Relaxed structures: NbS

In NbS, every Nb atom was replaced by V or Ta. Each began in the structure of NbS, and the atoms and the lattice relaxed within its symmetry.

NbS (Cm), relaxed in r2SCAN:
{"group": "Cm", "cell": {"a": 8.633, "b": 3.26, "c": 4.904, "beta": 104.12}, "sites": [["Nb", "2a", 0, 0, 0.9983], ["Nb", "2a", 0.3593, 0, 0.4481], ["S", "2a", 0.0802, 0, 0.5428], ["S", "2a", 0.2318, 0.5, 0.0778]]}

NbS (Cm), relaxed in PBEsol:
{"group": "Cm", "cell": {"a": 8.563, "b": 3.203, "c": 4.852, "beta": 104.18}, "sites": [["Nb", "2a", 0.0005, 0, 0.0018], ["Nb", "2a", 0.358, 0, 0.4473], ["S", "2a", 0.0821, 0, 0.546], ["S", "2a", 0.2308, 0.5, 0.072]]}

NbS (Cm), relaxed in r2SCAN+rVV10:
{"group": "Cm", "cell": {"a": 8.618, "b": 3.247, "c": 4.891, "beta": 104.14}, "sites": [["Nb", "2a", 0.3592, 0, 0.4484], ["Nb", "2a", 0.4998, 0.5, 0.9984], ["S", "2a", 0.0808, 0, 0.5434], ["S", "2a", 0.2315, 0.5, 0.0769]]}

NbS (Cm), relaxed in HSE06:
{"group": "Cm", "cell": {"a": 8.586, "b": 3.217, "c": 4.869, "beta": 104.13}, "sites": [["Nb", "2a", 0.359, 0, 0.4479], ["Nb", "2a", 0.4999, 0.5, 0.9994], ["S", "2a", 0.0809, 0, 0.5447], ["S", "2a", 0.2316, 0.5, 0.0751]]}

NbS (Cm), relaxed in HSE12s:
{"group": "Cm", "cell": {"a": 8.57, "b": 3.216, "c": 4.862, "beta": 104.13}, "sites": [["Nb", "2a", 0.3591, 0, 0.4478], ["Nb", "2a", 0.4998, 0.5, 0.9991], ["S", "2a", 0.0807, 0, 0.5444], ["S", "2a", 0.2316, 0.5, 0.0757]]}

VS (Cm), relaxed in r2SCAN:
{"group": "Cm", "cell": {"a": 8.029, "b": 3.101, "c": 4.645, "beta": 103.59}, "sites": [["S", "2a", 0.0783, 0, 0.5456], ["S", "2a", 0.2338, 0.5, 0.0785], ["V", "2a", 0.0017, 0, 0.0011], ["V", "2a", 0.3574, 0, 0.442]]}

VS (Cm), relaxed in PBEsol:
{"group": "Cm", "cell": {"a": 7.975, "b": 3.04, "c": 4.586, "beta": 103.83}, "sites": [["S", "2a", 0.0811, 0, 0.5476], ["S", "2a", 0.2321, 0.5, 0.0738], ["V", "2a", 0.0011, 0, 0.0028], ["V", "2a", 0.3569, 0, 0.4429]]}

VS (Cm), relaxed in r2SCAN+rVV10:
{"group": "Cm", "cell": {"a": 8.017, "b": 3.088, "c": 4.63, "beta": 103.66}, "sites": [["S", "2a", 0.079, 0, 0.546], ["S", "2a", 0.2335, 0.5, 0.0778], ["V", "2a", 0.0013, 0, 0.0007], ["V", "2a", 0.3575, 0, 0.4427]]}

VS (Cm), relaxed in HSE06 (doubtful: a missing or small moment may come from starting with too little spin, or none):
{"group": "Cm", "cell": {"a": 7.982, "b": 3.043, "c": 4.592, "beta": 103.75}, "sites": [["S", "2a", 0.0796, 0, 0.5473], ["S", "2a", 0.2336, 0.5, 0.0766], ["V", "2a", 0.3581, 0, 0.444], ["V", "2a", 0.5, 0.5, 0.9993]]}

VS (Cm), relaxed in HSE12s (doubtful: a missing or small moment may come from starting with too little spin, or none):
{"group": "Cm", "cell": {"a": 7.964, "b": 3.031, "c": 4.586, "beta": 103.63}, "sites": [["S", "2a", 0.0786, 0, 0.5466], ["S", "2a", 0.2344, 0.5, 0.0766], ["V", "2a", 0.0004, 0, 0.999], ["V", "2a", 0.358, 0, 0.4449]]}

TaS (Cm), relaxed in r2SCAN:
{"group": "Cm", "cell": {"a": 8.611, "b": 3.214, "c": 4.888, "beta": 104.25}, "sites": [["S", "2a", 0.0832, 0, 0.5441], ["S", "2a", 0.2306, 0.5, 0.0784], ["Ta", "2a", 0.3605, 0, 0.4508], ["Ta", "2a", 0.4969, 0.5, 0.9938]]}

TaS (Cm), relaxed in PBEsol:
{"group": "Cm", "cell": {"a": 8.559, "b": 3.168, "c": 4.847, "beta": 104.25}, "sites": [["S", "2a", 0.0847, 0, 0.547], ["S", "2a", 0.2297, 0.5, 0.073], ["Ta", "2a", 0.3592, 0, 0.4498], ["Ta", "2a", 0.4977, 0.5, 0.9973]]}

TaS (Cm), relaxed in r2SCAN+rVV10:
{"group": "Cm", "cell": {"a": 8.595, "b": 3.201, "c": 4.874, "beta": 104.25}, "sites": [["S", "2a", 0.0837, 0, 0.5446], ["S", "2a", 0.2304, 0.5, 0.0775], ["Ta", "2a", 0.3604, 0, 0.451], ["Ta", "2a", 0.4968, 0.5, 0.9941]]}

TaS (Cm), relaxed in HSE06:
{"group": "Cm", "cell": {"a": 8.587, "b": 3.187, "c": 4.87, "beta": 104.21}, "sites": [["S", "2a", 0.0836, 0, 0.5456], ["S", "2a", 0.2304, 0.5, 0.0761], ["Ta", "2a", 0.3601, 0, 0.4503], ["Ta", "2a", 0.4972, 0.5, 0.9951]]}

TaS (Cm), relaxed in HSE12s:
{"group": "Cm", "cell": {"a": 8.573, "b": 3.187, "c": 4.865, "beta": 104.22}, "sites": [["S", "2a", 0.0834, 0, 0.5453], ["S", "2a", 0.2305, 0.5, 0.0766], ["Ta", "2a", 0.3602, 0, 0.4502], ["Ta", "2a", 0.4972, 0.5, 0.995]]}

VS (Cm), held on the lattice of NbS, spin-polarized, relaxed in r2SCAN:
{"group": "Cm", "cell": {"a": 8.632, "b": 3.26, "c": 4.904, "beta": 104.13}, "sites": [["S", "2a", 0.0619, 0, 0.5348], ["S", "2a", 0.2409, 0.5, 0.0757], ["V", "2a", 0.0247, 0, 0.0351], ["V", "2a", 0.3439, 0, 0.4215]]}

VS (Cm), held on the lattice of NbS, spin-polarized, relaxed in PBEsol (doubtful):
{"group": "Cm", "cell": {"a": 8.563, "b": 3.203, "c": 4.852, "beta": 104.18}, "sites": [["S", "2a", 0.0687, 0, 0.5406], ["S", "2a", 0.2391, 0.5, 0.0816], ["V", "2a", 0.0071, 0, 0.0111], ["V", "2a", 0.3564, 0, 0.4337]]}

VS (Cm), held on the lattice of NbS, spin-polarized, relaxed in r2SCAN+rVV10:
{"group": "Cm", "cell": {"a": 8.617, "b": 3.247, "c": 4.891, "beta": 104.15}, "sites": [["S", "2a", 0.0623, 0, 0.5349], ["S", "2a", 0.2409, 0.5, 0.0756], ["V", "2a", 0.0242, 0, 0.0335], ["V", "2a", 0.3439, 0, 0.4232]]}

VS (Cm), held on the lattice of NbS, spin-polarized, relaxed in HSE06:
{"group": "Cm", "cell": {"a": 8.586, "b": 3.218, "c": 4.869, "beta": 104.13}, "sites": [["S", "2a", 0.0635, 0, 0.5368], ["S", "2a", 0.2386, 0.5, 0.0684], ["V", "2a", 0.0246, 0, 0.0377], ["V", "2a", 0.3446, 0, 0.4241]]}

VS (Cm), held on the lattice of NbS, spin-polarized, relaxed in HSE12s:
{"group": "Cm", "cell": {"a": 8.57, "b": 3.216, "c": 4.862, "beta": 104.12}, "sites": [["S", "2a", 0.064, 0, 0.5365], ["S", "2a", 0.2379, 0.5, 0.0655], ["V", "2a", 0.0247, 0, 0.0349], ["V", "2a", 0.3446, 0, 0.4302]]}
